Relaxed structures: ScTlTe2

In ScTlTe2, every Sc atom was replaced by Y, In, Lu or Bi. Each began in the structure of ScTlTe2, and the atoms and the lattice relaxed within its symmetry.

ScTlTe2 (I4/mcm), unstable to distortion according to a learned potential, relaxed in PBE (VASP):
{"group": "I4/mcm", "cell": {"a": 8.674, "c": 7.428}, "sites": [["Sc", "4b", 0, 0.5, 0.25], ["Te", "8h", 0.1731, 0.3269, 0], ["Tl", "4a", 0, 0, 0.25]]}

ScTlTe2 (I4/mcm), unstable to distortion according to a learned potential, relaxed in r2SCAN (our DFT code):
{"group": "I4/mcm", "cell": {"a": 8.657, "c": 7.406}, "sites": [["Sc", "4b", 0, 0.5, 0.25], ["Te", "8h", 0.1725, 0.3275, 0], ["Tl", "4a", 0, 0, 0.25]]}

LuTlTe2 (I4/mcm), unstable to distortion according to a learned potential, relaxed in PBE (VASP):
{"group": "I4/mcm", "cell": {"a": 8.652, "c": 7.678}, "sites": [["Lu", "4b", 0, 0.5, 0.25], ["Te", "8h", 0.1815, 0.3185, 0], ["Tl", "4a", 0, 0, 0.25]]}

LuTlTe2 (I4/mcm), unstable to distortion according to a learned potential, relaxed in r2SCAN (our DFT code):
{"group": "I4/mcm", "cell": {"a": 8.64, "c": 7.648}, "sites": [["Lu", "4b", 0, 0.5, 0.25], ["Te", "8h", 0.18, 0.32, 0], ["Tl", "4a", 0, 0, 0.25]]}

BiTlTe2 (I4/mcm), unstable to distortion according to a learned potential, relaxed in PBEsol (our DFT code):
{"group": "I4/mcm", "cell": {"a": 8.319, "c": 7.669}, "sites": [["Bi", "4b", 0, 0.5, 0.25], ["Te", "8h", 0.1998, 0.3002, 0], ["Tl", "4a", 0, 0, 0.25]]}

YTlTe2 (I4/mcm), held on the lattice of ScTlTe2, relaxed in PBEsol (our DFT code):
{"group": "I4/mcm", "cell": {"a": 8.336, "c": 7.306}, "sites": [["Te", "8h", 0.1965, 0.3035, 0], ["Tl", "4a", 0, 0, 0.25], ["Y", "4b", 0, 0.5, 0.25]]}
